Relaxed structures: TaNbSi

The outermost plane of Ta on both faces of a (110) film of TaNbSi was replaced by Zr, Hf or W. The film has 24 atoms in its cell. They relaxed, at the in-plane lattice that an earlier step gave it.

A (110) film of TaNbSi, about 9 Å thick ({112} on the underlying tetragonal axes), relaxed in PBEsol:
24
Lattice="8.6825 0 0 0 5.0253 0 0 0 20.9919" pbc="T T F"
Si 2.129 1.136 7.035
Si 6.553 1.136 7.035
Ta 4.341 2.489 6.974
Nb 1.396 3.617 7.372
Nb 7.286 3.617 7.372
Ta 4.341 4.993 7.95
Ta 0 1.233 8.602
Nb 2.907 2.441 9.378
Nb 5.775 2.441 9.378
Si 2.152 4.984 9.404
Si 6.53 4.984 9.404
Ta 0 3.648 10.124
Ta 4.341 0.011 10.868
Nb 1.434 1.218 11.614
Nb 7.248 1.218 11.614
Si 2.189 3.7 11.588
Si 6.494 3.7 11.588
Ta 4.341 2.426 12.39
Ta 0 3.692 13.042
Nb 2.945 0.042 13.62
Nb 5.738 0.042 13.62
Ta 0 1.17 14.018
Si 2.212 2.523 13.957
Si 6.47 2.523 13.957

A (110) film of TaNbSi, about 9 Å thick ({112} on the underlying tetragonal axes), relaxed in r2SCAN:
24
Lattice="8.6825 0 0 0 5.0253 0 0 0 20.9919" pbc="T T F"
Ta 4.341 2.489 6.924
Si 2.138 1.137 7.014
Si 6.544 1.137 7.014
Nb 1.408 3.617 7.342
Nb 7.275 3.617 7.342
Ta 4.341 4.985 7.938
Ta 0 1.226 8.578
Nb 2.906 2.437 9.37
Nb 5.777 2.437 9.37
Si 2.153 4.979 9.398
Si 6.53 4.979 9.398
Ta 0 3.649 10.121
Ta 4.341 0.01 10.871
Nb 1.436 1.222 11.622
Nb 7.247 1.222 11.622
Si 2.189 3.705 11.594
Si 6.494 3.705 11.594
Ta 4.341 2.433 12.414
Ta 0 3.7 13.054
Nb 2.933 0.042 13.65
Nb 5.749 0.042 13.65
Si 2.203 2.523 13.978
Si 6.48 2.523 13.978
Ta 0 1.171 14.067

A (110) film of TaNbSi, about 9 Å thick ({112} on the underlying tetragonal axes), with Zr for the outermost Ta, relaxed in PBEsol:
24
Lattice="8.6825 0 0 0 5.0253 0 0 0 20.0425" pbc="T T F"
Zr 4.341 2.551 6.148
Si 2.131 1.127 6.586
Si 6.552 1.127 6.586
Nb 1.382 3.6 6.924
Nb 7.301 3.6 6.924
Ta 4.341 5 7.527
Ta 0 1.215 8.141
Nb 2.909 2.457 8.9
Nb 5.774 2.457 8.9
Si 2.156 4.995 8.938
Si 6.527 4.995 8.938
Ta 0 3.646 9.637
Ta 4.341 0.014 10.405
Nb 1.433 1.202 11.143
Nb 7.25 1.202 11.143
Si 2.185 3.69 11.104
Si 6.497 3.69 11.104
Ta 4.341 2.444 11.902
Ta 0 3.685 12.515
Nb 2.96 0.059 13.118
Nb 5.723 0.059 13.118
Si 2.211 2.532 13.457
Si 6.472 2.532 13.457
Zr 0 1.108 13.895

A (110) film of TaNbSi, about 9 Å thick ({112} on the underlying tetragonal axes), with Zr for the outermost Ta, relaxed in r2SCAN:
24
Lattice="8.6825 0 0 0 5.0253 0 0 0 20.0425" pbc="T T F"
Zr 4.341 2.534 6.037
Si 2.148 1.121 6.576
Si 6.535 1.121 6.576
Nb 1.41 3.597 6.9
Nb 7.272 3.597 6.9
Ta 4.341 4.968 7.51
Ta 0 1.203 8.11
Nb 2.906 2.464 8.889
Nb 5.777 2.464 8.889
Si 2.161 4.997 8.939
Si 6.521 4.997 8.939
Ta 0 3.648 9.616
Ta 4.341 0.012 10.427
Si 2.18 3.687 11.104
Si 6.503 3.687 11.104
Nb 1.436 1.195 11.154
Nb 7.247 1.195 11.154
Ta 4.341 2.456 11.933
Ta 0 3.716 12.533
Nb 2.931 0.062 13.142
Nb 5.752 0.062 13.142
Si 2.194 2.538 13.467
Si 6.489 2.538 13.467
Zr 0 1.125 14.005

A (110) film of TaNbSi, about 9 Å thick ({112} on the underlying tetragonal axes), with Hf for the outermost Ta, relaxed in PBEsol:
24
Lattice="8.6825 0 0 0 5.0253 0 0 0 20.0425" pbc="T T F"
Hf 4.341 2.553 6.206
Si 2.135 1.128 6.577
Si 6.547 1.128 6.577
Nb 1.397 3.599 6.917
Nb 7.286 3.599 6.917
Ta 4.341 5.013 7.53
Ta 0 1.21 8.129
Nb 2.906 2.453 8.899
Nb 5.776 2.453 8.899
Si 2.156 4.992 8.939
Si 6.527 4.992 8.939
Ta 0 3.641 9.626
Ta 4.341 0.018 10.417
Nb 1.435 1.207 11.143
Nb 7.247 1.207 11.143
Si 2.186 3.692 11.103
Si 6.497 3.692 11.103
Ta 4.341 2.449 11.914
Ta 0 3.672 12.512
Nb 2.945 0.06 13.126
Nb 5.738 0.06 13.126
Si 2.206 2.531 13.466
Si 6.477 2.531 13.466
Hf 0 1.106 13.837

A (110) film of TaNbSi, about 9 Å thick ({112} on the underlying tetragonal axes), with Hf for the outermost Ta, relaxed in r2SCAN:
24
Lattice="8.6825 0 0 0 5.0253 0 0 0 20.0425" pbc="T T F"
Hf 4.341 2.543 6.125
Si 2.151 1.125 6.563
Si 6.531 1.125 6.563
Nb 1.421 3.597 6.889
Nb 7.261 3.597 6.889
Ta 4.341 4.988 7.514
Ta 0 1.201 8.098
Nb 2.905 2.455 8.89
Nb 5.778 2.455 8.89
Si 2.158 4.992 8.938
Si 6.524 4.992 8.938
Ta 0 3.641 9.609
Ta 4.341 0.018 10.433
Si 2.183 3.693 11.105
Si 6.499 3.693 11.105
Nb 1.437 1.204 11.153
Nb 7.246 1.204 11.153
Ta 4.341 2.458 11.945
Ta 0 3.697 12.528
Nb 2.92 0.062 13.153
Nb 5.763 0.062 13.153
Si 2.19 2.534 13.48
Si 6.493 2.534 13.48
Hf 0 1.116 13.917

A (110) film of TaNbSi, about 9 Å thick ({112} on the underlying tetragonal axes), with W for the outermost Ta, relaxed in PBEsol:
24
Lattice="8.6825 0 0 0 5.0253 0 0 0 20.0425" pbc="T T F"
Si 2.141 1.162 6.554
Si 6.542 1.162 6.554
W 4.341 2.461 6.64
Nb 1.394 3.649 6.87
Nb 7.288 3.649 6.87
Ta 4.341 4.951 7.461
Ta 0 1.257 8.115
Nb 2.915 2.442 8.906
Nb 5.767 2.442 8.906
Si 2.145 4.985 8.926
Si 6.538 4.985 8.926
Ta 0 3.657 9.653
Ta 4.341 0.002 10.39
Nb 1.426 1.217 11.137
Nb 7.257 1.217 11.137
Si 2.197 3.699 11.117
Si 6.486 3.699 11.117
Ta 4.341 2.402 11.928
Ta 0 3.733 12.582
Nb 2.947 0.01 13.172
Nb 5.736 0.01 13.172
W 0 1.198 13.403
Si 2.2 2.498 13.489
Si 6.482 2.498 13.489

A (110) film of TaNbSi, about 9 Å thick ({112} on the underlying tetragonal axes), with W for the outermost Ta, relaxed in r2SCAN:
24
Lattice="8.6825 0 0 0 5.0253 0 0 0 20.0425" pbc="T T F"
Si 2.148 1.162 6.535
Si 6.534 1.162 6.535
W 4.341 2.458 6.605
Nb 1.404 3.651 6.84
Nb 7.278 3.651 6.84
Ta 4.341 4.943 7.447
Ta 0 1.254 8.092
Nb 2.916 2.438 8.899
Nb 5.767 2.438 8.899
Si 2.144 4.981 8.92
Si 6.538 4.981 8.92
Ta 0 3.657 9.652
Ta 4.341 0.003 10.391
Nb 1.426 1.221 11.144
Nb 7.257 1.221 11.144
Si 2.197 3.703 11.123
Si 6.486 3.703 11.123
Ta 4.341 2.406 11.95
Ta 0 3.742 12.596
Nb 2.937 0.008 13.203
Nb 5.745 0.008 13.203
W 0 1.201 13.437
Si 2.193 2.498 13.507
Si 6.489 2.498 13.507
